Relaxed structures: InScTe3

In a sheet of InScTe3, every Te atom was replaced by S or Se. Each began in the structure of InScTe3, and the atoms and the in-plane lattice relaxed within its symmetry.

A sheet of InScTe3, relaxed in PBEsol:
5
Lattice="4.1506 -0.0037 0 -2.0664 3.5997 0 0 0 19.9637" pbc="T T F"
Te 0.023 2.389 6.54
Sc 2.092 1.19 8.012
Te -2.034 3.581 9.889
In -0.027 2.418 11.918
Te 2.048 1.215 13.433

A sheet of InScS3, relaxed in PBEsol:
5
Lattice="3.7382 -0.0063 0 -1.8636 3.2406 0 0 0 19.0857" pbc="T T F"
S 0.004 2.158 6.595
Sc 1.871 1.076 7.777
S 0 0 9.455
In 0.004 2.158 11.25
S 1.871 1.076 12.506

A sheet of InScSe3, unstable to distortion according to a learned potential, relaxed in PBEsol:
5
Lattice="3.8852 -0.0056 0 -1.936 3.3684 0 0 0 19.4131" pbc="T T F"
Se 0.009 2.241 6.562
Sc 1.949 1.117 7.857
Se -1.93 3.365 9.616
In -0.003 2.248 11.497
Se 1.938 1.123 12.863
